Relaxed structures: In5GaP5Sb

One point defect at a time was put into In5GaP5Sb: P vacancy (site 4 of 5); In vacancy (site 2 of 5); In vacancy (site 5 of 5). The perfect cell has 24 atoms. Its lattice was held, and the atoms relaxed.

In5GaP5Sb (Pmm2), relaxed in r2SCAN+D3(BJ)-ATM:
{"group": "Pmm2", "cell": {"a": 4.18, "b": 4.18, "c": 17.779}, "sites": [["Ga", "1d", 0.5, 0.5, 0.1759], ["In", "1a", 0, 0, 0.0232], ["In", "1a", 0, 0, 0.3283], ["In", "1a", 0, 0, 0.6574], ["In", "1d", 0.5, 0.5, 0.4928], ["In", "1d", 0.5, 0.5, 0.8225], ["P", "1b", 0, 0.5, 0.106], ["P", "1b", 0, 0.5, 0.4105], ["P", "1b", 0, 0.5, 0.7399], ["P", "1c", 0.5, 0, 0.2456], ["P", "1c", 0.5, 0, 0.5751], ["Sb", "1c", 0.5, 0, 0.9228]]}

A neutral P vacancy (site 4 of 5) in In5GaP5Sb (Pmm2), 24-atom cell, spin-polarized, relaxed in r2SCAN:
23
Lattice="-4.1969 4.1935 0 4.1969 4.1935 0 0 -4.1935 -17.8497" pbc="T T T"
Sb -0.002 -2.1 -16.551
Sb 0.011 2.093 -16.53
In -2.127 2.093 -14.714
In 2.084 2.093 -14.699
P -2.169 0.002 -13.211
P 2.028 -0.009 -13.211
In -0.086 -0.021 -11.7
In -0.086 4.207 -11.7
P -0.165 -2.1 -10.183
P -0.128 2.093 -10.233
In -2.222 2.093 -8.743
In 1.896 2.093 -8.657
P -2.358 4.14 -7.201
P 1.839 4.24 -7.201
In -0.285 -0.161 -5.676
In -0.285 4.347 -5.676
P 0.18 2.093 -4.466
Ga 2.524 2.093 -3.737
Ga -1.422 2.093 -2.818
P 2.271 4.125 -2.054
P -1.926 4.255 -2.054
In -4.021 4.174 -0.506
In 0.176 4.205 -0.506

A neutral P vacancy (site 4 of 5) in In5GaP5Sb (Pmm2), 24-atom cell, spin-polarized, relaxed in PBEsol:
23
Lattice="-4.178 4.1766 0 4.178 4.1766 0 0 -4.1766 -17.7486" pbc="T T T"
Sb -0.018 -2.092 -16.468
Sb 0.009 2.085 -16.449
In -2.126 2.085 -14.64
In 2.065 2.085 -14.611
P -2.16 0.005 -13.135
P 2.018 -0.012 -13.135
In -0.086 -0.025 -11.629
In -0.086 4.194 -11.629
P -0.124 2.085 -10.171
P -0.164 -2.092 -10.109
In -2.202 2.085 -8.682
In 1.885 2.085 -8.591
P -2.351 4.121 -7.144
P 1.827 4.225 -7.144
In -0.285 -0.179 -5.627
In -0.285 4.348 -5.627
P 0.201 2.085 -4.453
Ga 2.528 2.085 -3.723
Ga -1.404 2.085 -2.806
P 2.258 4.092 -2.062
P -1.92 4.254 -2.062
In -4.006 4.161 -0.522
In 0.172 4.185 -0.522

A neutral P vacancy (site 4 of 5) in In5GaP5Sb (Pmm2), 24-atom cell, spin-polarized, relaxed in r2SCAN+D3(BJ)-ATM:
23
Lattice="-4.1802 4.1795 0 4.1802 4.1795 0 0 -4.1795 -17.7792" pbc="T T T"
Sb -0.009 -2.093 -16.49
Sb 0.007 2.086 -16.472
In -2.122 2.086 -14.659
In 2.071 2.086 -14.64
P -2.161 0.003 -13.159
P 2.02 -0.01 -13.159
In -0.085 -0.023 -11.651
In -0.085 4.195 -11.651
P -0.124 2.086 -10.191
P -0.164 -2.093 -10.134
In -2.206 2.086 -8.703
In 1.888 2.086 -8.612
P -2.345 4.124 -7.164
P 1.836 4.228 -7.164
In -0.279 -0.174 -5.641
In -0.279 4.346 -5.641
P 0.186 2.086 -4.454
Ga 2.52 2.086 -3.723
Ga -1.421 2.086 -2.818
P 2.257 4.107 -2.058
P -1.923 4.245 -2.058
In -4.009 4.162 -0.513
In 0.171 4.19 -0.513

A neutral In vacancy (site 2 of 5) in In5GaP5Sb (Pmm2), 24-atom cell, spin-polarized, relaxed in r2SCAN:
23
Lattice="-4.1969 4.1935 0 4.1969 4.1935 0 0 -4.1935 -17.8497" pbc="T T T"
Sb -0.616 -2.097 -16.238
Sb 0.616 2.097 -16.238
In -2.098 2.097 -14.154
P -2.098 -0.245 -13.419
P 2.098 0.245 -13.419
In 0 0 -11.901
In 0 4.193 -11.901
P 0.005 -2.097 -10.38
P -0.005 2.097 -10.38
In -2.098 2.097 -8.885
In 2.098 2.097 -8.899
P -2.098 4.199 -7.386
P 2.098 4.188 -7.386
In 0 0 -5.898
In 0 4.193 -5.898
P -0.011 2.097 -4.386
P 0.011 6.29 -4.386
Ga -2.098 2.097 -3.088
Ga 2.098 2.097 -3.144
P 2.098 4.143 -1.828
P -2.098 4.244 -1.828
In 0 0 -0.312
In 0 4.193 -0.312

A neutral In vacancy (site 2 of 5) in In5GaP5Sb (Pmm2), 24-atom cell, spin-polarized, relaxed in PBEsol:
23
Lattice="-4.178 4.1766 0 4.178 4.1766 0 0 -4.1766 -17.7486" pbc="T T T"
Sb -0.608 -2.088 -16.065
Sb 0.608 2.088 -16.065
In -2.089 2.088 -14.116
P -2.089 -0.273 -13.411
P 2.089 0.273 -13.411
In 0 0 -11.884
In 0 4.177 -11.884
P 0.008 -2.088 -10.361
P -0.008 2.088 -10.361
In -2.089 2.088 -8.856
In 2.089 2.088 -8.876
P -2.089 4.183 -7.359
P 2.089 4.17 -7.359
In 0 0 -5.863
In 0 4.177 -5.863
P -0.011 2.088 -4.349
P 0.011 6.265 -4.349
Ga 2.089 2.088 -3.099
Ga -2.089 2.088 -3.04
P 2.089 4.13 -1.776
P -2.089 4.224 -1.776
In 0 0 -0.256
In 0 4.177 -0.256

A neutral In vacancy (site 2 of 5) in In5GaP5Sb (Pmm2), 24-atom cell, spin-polarized, relaxed in r2SCAN+D3(BJ)-ATM:
23
Lattice="-4.1802 4.1795 0 4.1802 4.1795 0 0 -4.1795 -17.7792" pbc="T T T"
Sb -0.605 -2.09 -16.148
Sb 0.605 2.09 -16.148
In -2.09 2.09 -14.134
P -2.09 -0.248 -13.386
P 2.09 0.248 -13.386
In 0 0 -11.87
In 0 4.18 -11.87
P 0.007 -2.09 -10.35
P -0.007 2.09 -10.35
In -2.09 2.09 -8.855
In 2.09 2.09 -8.872
P -2.09 4.186 -7.359
P 2.09 4.173 -7.359
In 0 0 -5.872
In 0 4.18 -5.872
P -0.011 2.09 -4.362
P 0.011 6.269 -4.362
Ga -2.09 2.09 -3.065
Ga 2.09 2.09 -3.123
P 2.09 4.13 -1.809
P -2.09 4.229 -1.809
In 0 0 -0.294
In 0 4.18 -0.294

A neutral In vacancy (site 5 of 5) in In5GaP5Sb (Pmm2), 24-atom cell, spin-polarized, relaxed in r2SCAN:
23
Lattice="-4.1969 4.1935 0 4.1969 4.1935 0 0 -4.1935 -17.8497" pbc="T T T"
Sb 0 -2.104 -16.496
Sb 0 2.104 -16.496
In -2.098 2.097 -14.62
In 2.098 2.097 -14.62
P -2.095 0 -13.169
P 2.095 0 -13.169
In 0 0 -11.629
In 0 4.193 -11.644
P 0 -2.106 -10.199
P 0 2.106 -10.199
In -2.098 2.097 -8.657
In 2.098 2.097 -8.657
P -2.227 4.193 -7.215
P 2.227 4.193 -7.215
In 0 4.193 -5.994
P 0 2.122 -4.462
P 0 6.265 -4.462
Ga -2.098 2.097 -3.286
Ga 2.098 2.097 -3.286
P -2.088 4.193 -1.981
P 2.088 4.193 -1.981
In 0 0 -0.535
In 0 4.193 -0.515

A neutral In vacancy (site 5 of 5) in In5GaP5Sb (Pmm2), 24-atom cell, spin-polarized, relaxed in PBEsol (doubtful):
23
Lattice="-4.178 4.1766 0 4.178 4.1766 0 0 -4.1766 -17.7486" pbc="T T T"
Sb 0 -2.11 -16.419
Sb 0 2.11 -16.419
In -2.089 2.088 -14.519
In 2.089 2.088 -14.519
P -2.08 0 -13.06
P 2.08 0 -13.06
In 0 0 -11.505
In 0 4.177 -11.541
P 0 -2.106 -10.072
P 0 2.106 -10.072
In -2.089 2.088 -8.525
In 2.089 2.088 -8.525
P -2.266 4.177 -7.072
P 2.266 4.177 -7.072
In 0 4.177 -5.859
P 0 1.949 -4.58
P 0 6.404 -4.58
Ga -2.089 2.088 -3.375
Ga 2.089 2.088 -3.375
P -2.064 4.177 -2.04
P 2.064 4.177 -2.04
In 0 0 -0.62
In 0 4.177 -0.558

A neutral In vacancy (site 5 of 5) in In5GaP5Sb (Pmm2), 24-atom cell, spin-polarized, relaxed in r2SCAN+D3(BJ)-ATM:
23
Lattice="-4.1802 4.1795 0 4.1802 4.1795 0 0 -4.1795 -17.7792" pbc="T T T"
Sb 0 -2.101 -16.436
Sb 0 2.101 -16.436
In -2.09 2.09 -14.561
In 2.09 2.09 -14.561
P -2.084 0 -13.112
P 2.084 0 -13.112
In 0 0 -11.568
In 0 4.18 -11.594
P 0 -2.104 -10.144
P 0 2.104 -10.144
In -2.09 2.09 -8.603
In 2.09 2.09 -8.603
P -2.243 4.18 -7.16
P 2.243 4.18 -7.16
In 0 4.18 -5.974
P 0 2.097 -4.468
P 0 6.262 -4.468
Ga -2.09 2.09 -3.292
Ga 2.09 2.09 -3.292
P -2.075 4.18 -1.989
P 2.075 4.18 -1.989
In 0 0 -0.549
In 0 4.18 -0.517
